Relaxed structures: Na2BiSbO6

Biaxial strain was applied to Na2BiSbO6 in the (0001) plane. Positive strain is tensile. The atoms and the rest of the lattice relaxed, so that the only stress is the imposed one.

Na2BiSbO6 (R3), relaxed in SCAN (VASP):
{"group": "R3", "cell": {"a": 5.45, "c": 15.736}, "sites": [["Bi", "3a", 0, 0, 0.1574], ["Na", "3a", 0, 0, 0.3599], ["Na", "3a", 0, 0, 0.6382], ["O", "9b", 0.0011, 0.6161, 0.5737], ["O", "9b", 0.0261, 0.3028, 0.7608], ["Sb", "3a", 0, 0, 0.8411]]}

Na2BiSbO6 (R3), -1% biaxial strain in the (0001) plane, relaxed in r2SCAN (VASP):
{"group": "R3", "cell": {"a": 5.403, "c": 15.92}, "sites": [["Bi", "3a", 0, 0, 0.8423], ["Na", "3a", 0, 0, 0.3608], ["Na", "3a", 0, 0, 0.6419], ["O", "9b", 0.0502, 0.716, 0.76], ["O", "9b", 0.0544, 0.3632, 0.9053], ["Sb", "3a", 0, 0, 0.1591]]}

Na2BiSbO6 (R3), -0.5% biaxial strain in the (0001) plane, relaxed in r2SCAN (VASP):
{"group": "R3", "cell": {"a": 5.43, "c": 15.872}, "sites": [["Bi", "3a", 0, 0, 0.1577], ["Na", "3a", 0, 0, 0.3586], ["Na", "3a", 0, 0, 0.6386], ["O", "9b", 0.0011, 0.6164, 0.5734], ["O", "9b", 0.0256, 0.3035, 0.7613], ["Sb", "3a", 0, 0, 0.8409]]}

Na2BiSbO6 (R3), -0.5% biaxial strain in the (0001) plane, relaxed in PBE (VASP):
{"group": "R3", "cell": {"a": 5.506, "c": 16.293}, "sites": [["Bi", "3a", 0, 0, 0.8415], ["Na", "3a", 0, 0, 0.3626], ["Na", "3a", 0, 0, 0.6392], ["O", "9b", 0.0528, 0.7177, 0.7607], ["O", "9b", 0.0576, 0.3623, 0.905], ["Sb", "3a", 0, 0, 0.1598]]}

Na2BiSbO6 (R3), -0.5% biaxial strain in the (0001) plane, relaxed in SCAN (VASP):
{"group": "R3", "cell": {"a": 5.422, "c": 15.779}, "sites": [["Bi", "3a", 0, 0, 0.8426], ["Na", "3a", 0, 0, 0.3618], ["Na", "3a", 0, 0, 0.641], ["O", "9b", 0.051, 0.7168, 0.7595], ["O", "9b", 0.0554, 0.364, 0.9057], ["Sb", "3a", 0, 0, 0.1588]]}

Na2BiSbO6 (R3), +0.5% biaxial strain in the (0001) plane, relaxed in r2SCAN (VASP):
{"group": "R3", "cell": {"a": 5.485, "c": 15.763}, "sites": [["Bi", "3a", 0, 0, 0.8423], ["Na", "3a", 0, 0, 0.3627], ["Na", "3a", 0, 0, 0.6398], ["O", "9b", 0.0532, 0.7184, 0.7598], ["O", "9b", 0.0576, 0.3631, 0.9056], ["Sb", "3a", 0, 0, 0.1591]]}

Na2BiSbO6 (R3), +0.5% biaxial strain in the (0001) plane, relaxed in PBE (VASP):
{"group": "R3", "cell": {"a": 5.562, "c": 16.2}, "sites": [["Bi", "3a", 0, 0, 0.1585], ["Na", "3a", 0, 0, 0.3623], ["Na", "3a", 0, 0, 0.6362], ["O", "9b", 0.0023, 0.6143, 0.5727], ["O", "9b", 0.029, 0.393, 0.4282], ["Sb", "3a", 0, 0, 0.8402]]}

Na2BiSbO6 (R3), +1% biaxial strain in the (0001) plane, relaxed in r2SCAN (VASP):
{"group": "R3", "cell": {"a": 5.512, "c": 15.713}, "sites": [["Bi", "3a", 0, 0, 0.1576], ["Na", "3a", 0, 0, 0.3608], ["Na", "3a", 0, 0, 0.6369], ["O", "9b", 0.0016, 0.6143, 0.5736], ["O", "9b", 0.0287, 0.3035, 0.761], ["Sb", "3a", 0, 0, 0.8409]]}

Na2BiSbO6 (R3), +1% biaxial strain in the (0001) plane, relaxed in SCAN (VASP):
{"group": "R3", "cell": {"a": 5.504, "c": 15.614}, "sites": [["Bi", "3a", 0, 0, 0.8427], ["Na", "3a", 0, 0, 0.3631], ["Na", "3a", 0, 0, 0.6397], ["O", "9b", 0.0538, 0.719, 0.7593], ["O", "9b", 0.0583, 0.364, 0.906], ["Sb", "3a", 0, 0, 0.1588]]}

Na2BiSbO6 (R3), +1% biaxial strain in the (0001) plane, other dimensions held, relaxed in r2SCAN (VASP):
{"group": "R3", "cell": {"a": 5.512, "c": 15.819}, "sites": [["Bi", "3a", 0, 0, 0.1579], ["Na", "3a", 0, 0, 0.3609], ["Na", "3a", 0, 0, 0.6371], ["O", "9b", 0.0019, 0.6144, 0.5731], ["O", "9b", 0.0291, 0.3038, 0.7613], ["Sb", "3a", 0, 0, 0.8407]]}

Na2BiSbO6 (R3), +1% biaxial strain in the (0001) plane, other dimensions held, relaxed in PBE (VASP):
{"group": "R3", "cell": {"a": 5.589, "c": 16.246}, "sites": [["Bi", "3a", 0, 0, 0.8413], ["Na", "3a", 0, 0, 0.3643], ["Na", "3a", 0, 0, 0.6368], ["O", "9b", 0.0555, 0.7195, 0.7609], ["O", "9b", 0.0606, 0.3622, 0.9049], ["Sb", "3a", 0, 0, 0.16]]}

Na2BiSbO6 (R3), +1% biaxial strain in the (0001) plane, other dimensions held, relaxed in SCAN (VASP):
{"group": "R3", "cell": {"a": 5.504, "c": 15.721}, "sites": [["Bi", "3a", 0, 0, 0.8425], ["Na", "3a", 0, 0, 0.3627], ["Na", "3a", 0, 0, 0.6397], ["O", "9b", 0.0537, 0.7187, 0.7597], ["O", "9b", 0.0585, 0.3638, 0.9056], ["Sb", "3a", 0, 0, 0.159]]}
